Relaxed structures: BeIn2SiN4

In BeIn2SiN4, a fraction x of the Si atoms was replaced by Ge. Every composition used one cell of 16 atoms with 2 of these sites, and the atoms and the lattice relaxed.

BeIn2SiN4 (I-42m), relaxed in HSE06 (VASP):
{"group": "I-42m", "cell": {"a": 4.486, "c": 9.208}, "sites": [["Be", "2a", 0, 0, 0], ["In", "4d", 0, 0.5, 0.25], ["N", "8i", 0.241, 0.241, 0.4021], ["Si", "2b", 0, 0, 0.5]]}

BeIn2SiN4 (I-42m), relaxed in r2SCAN+D3(BJ) (VASP):
{"group": "I-42m", "cell": {"a": 4.476, "c": 9.24}, "sites": [["Be", "2a", 0, 0, 0], ["In", "4d", 0, 0.5, 0.25], ["N", "8i", 0.2417, 0.2417, 0.4028], ["Si", "2b", 0, 0, 0.5]]}

Be2In4SiGeN8 (Amm2), relaxed in PBEsol (GPAW):
{"group": "Amm2", "cell": {"a": 6.398, "b": 6.395, "c": 9.303}, "sites": [["Be", "2a", 0, 0, 0.9979], ["Be", "2b", 0.5, 0, 0.5017], ["Ge", "2a", 0, 0, 0.4997], ["In", "8f", 0.2537, 0.2497, 0.2501], ["N", "4c", 0.2568, 0, 0.6012], ["N", "4c", 0.2579, 0, 0.0985], ["N", "4d", 0, 0.2436, 0.8966], ["N", "4e", 0.5, 0.2426, 0.9036], ["Si", "2b", 0.5, 0, 0.0005]]}

Be2In4SiGeN8 (Amm2), relaxed in r2SCAN (VASP):
{"group": "Amm2", "cell": {"a": 6.408, "b": 6.405, "c": 9.335}, "sites": [["Be", "2a", 0, 0, 0.9971], ["Be", "2b", 0.5, 0, 0.5025], ["Ge", "2a", 0, 0, 0.4996], ["In", "8f", 0.2538, 0.2498, 0.2501], ["N", "4c", 0.2552, 0, 0.6005], ["N", "4c", 0.2602, 0, 0.0985], ["N", "4d", 0, 0.2451, 0.8971], ["N", "4e", 0.5, 0.2402, 0.9038], ["Si", "2b", 0.5, 0, 0.0006]]}

Be2In4SiGeN8 (Amm2), relaxed in r2SCAN+D3(BJ) (VASP):
{"group": "Amm2", "cell": {"a": 6.388, "b": 6.384, "c": 9.317}, "sites": [["Be", "2a", 0, 0, 0.9971], ["Be", "2b", 0.5, 0, 0.5025], ["Ge", "2a", 0, 0, 0.4996], ["In", "8f", 0.2539, 0.2497, 0.2501], ["N", "4c", 0.2567, 0, 0.6007], ["N", "4c", 0.2597, 0, 0.0983], ["N", "4d", 0, 0.2437, 0.8968], ["N", "4e", 0.5, 0.2407, 0.9041], ["Si", "2b", 0.5, 0, 0.0006]]}

BeIn2GeN4 (I-42m), relaxed in HSE06 (VASP):
{"group": "I-42m", "cell": {"a": 4.548, "c": 9.374}, "sites": [["Be", "2a", 0, 0, 0], ["Ge", "2b", 0, 0, 0.5], ["In", "4d", 0, 0.5, 0.25], ["N", "8i", 0.2464, 0.2464, 0.898]]}

BeIn2GeN4 (I-42m), relaxed in PBEsol (GPAW):
{"group": "I-42m", "cell": {"a": 4.552, "c": 9.39}, "sites": [["Be", "2a", 0, 0, 0], ["Ge", "2b", 0, 0, 0.5], ["In", "4d", 0, 0.5, 0.25], ["N", "8i", 0.2438, 0.2438, 0.8979]]}

BeIn2GeN4 (I-42m), relaxed in r2SCAN (VASP):
{"group": "I-42m", "cell": {"a": 4.56, "c": 9.419}, "sites": [["Be", "2a", 0, 0, 0], ["Ge", "2b", 0, 0, 0.5], ["In", "4d", 0, 0.5, 0.25], ["N", "8i", 0.2455, 0.2455, 0.8984]]}
